Relaxed structures: FeNiO2

Biaxial strain was applied to FeNiO2 in the (001) plane. Positive strain is tensile. The atoms and the rest of the lattice relaxed, so that the only stress is the imposed one.

FeNiO2 (P4/mmm), -0.75% biaxial strain in the (001) plane, spin-polarized, relaxed in PBE (GPAW):
{"group": "P4/mmm", "cell": {"a": 3.027, "c": 4.255}, "sites": [["Fe", "1a", 0, 0, 0], ["Ni", "1d", 0.5, 0.5, 0.5], ["O", "1b", 0, 0, 0.5], ["O", "1c", 0.5, 0.5, 0]]}

FeNiO2 (P4/mmm), -0.75% biaxial strain in the (001) plane, spin-polarized, relaxed in PBEsol (VASP):
{"group": "P4/mmm", "cell": {"a": 2.961, "c": 4.199}, "sites": [["Fe", "1a", 0, 0, 0], ["Ni", "1d", 0.5, 0.5, 0.5], ["O", "1b", 0, 0, 0.5], ["O", "1c", 0.5, 0.5, 0]]}

FeNiO2 (P4/mmm), -1.5% biaxial strain in the (001) plane, spin-polarized, relaxed in PBE (GPAW):
{"group": "P4/mmm", "cell": {"a": 3.004, "c": 4.303}, "sites": [["Fe", "1a", 0, 0, 0], ["Ni", "1d", 0.5, 0.5, 0.5], ["O", "1b", 0, 0, 0.5], ["O", "1c", 0.5, 0.5, 0]]}

FeNiO2 (P4/mmm), -1.5% biaxial strain in the (001) plane, spin-polarized, relaxed in PBEsol (VASP):
{"group": "P4/mmm", "cell": {"a": 2.939, "c": 4.245}, "sites": [["Fe", "1a", 0, 0, 0], ["Ni", "1d", 0.5, 0.5, 0.5], ["O", "1b", 0, 0, 0.5], ["O", "1c", 0.5, 0.5, 0]]}

FeNiO2 (P4/mmm), -2.25% biaxial strain in the (001) plane, spin-polarized, relaxed in PBE (GPAW):
{"group": "P4/mmm", "cell": {"a": 2.981, "c": 4.353}, "sites": [["Fe", "1a", 0, 0, 0], ["Ni", "1d", 0.5, 0.5, 0.5], ["O", "1b", 0, 0, 0.5], ["O", "1c", 0.5, 0.5, 0]]}

FeNiO2 (P4/mmm), -2.25% biaxial strain in the (001) plane, spin-polarized, relaxed in PBEsol (VASP):
{"group": "P4/mmm", "cell": {"a": 2.916, "c": 4.3}, "sites": [["Fe", "1a", 0, 0, 0], ["Ni", "1d", 0.5, 0.5, 0.5], ["O", "1b", 0, 0, 0.5], ["O", "1c", 0.5, 0.5, 0]]}

FeNiO2 (P4/mmm), -2.25% biaxial strain in the (001) plane, other dimensions held, spin-polarized, relaxed in PBE (GPAW):
{"group": "P4/mmm", "cell": {"a": 2.981, "c": 4.215}, "sites": [["Fe", "1a", 0, 0, 0], ["Ni", "1d", 0.5, 0.5, 0.5], ["O", "1b", 0, 0, 0.5], ["O", "1c", 0.5, 0.5, 0]]}

FeNiO2 (P4/mmm), -2.25% biaxial strain in the (001) plane, other dimensions held, spin-polarized, relaxed in PBEsol (VASP):
{"group": "P4/mmm", "cell": {"a": 2.916, "c": 4.158}, "sites": [["Fe", "1a", 0, 0, 0], ["Ni", "1d", 0.5, 0.5, 0.5], ["O", "1b", 0, 0, 0.5], ["O", "1c", 0.5, 0.5, 0]]}
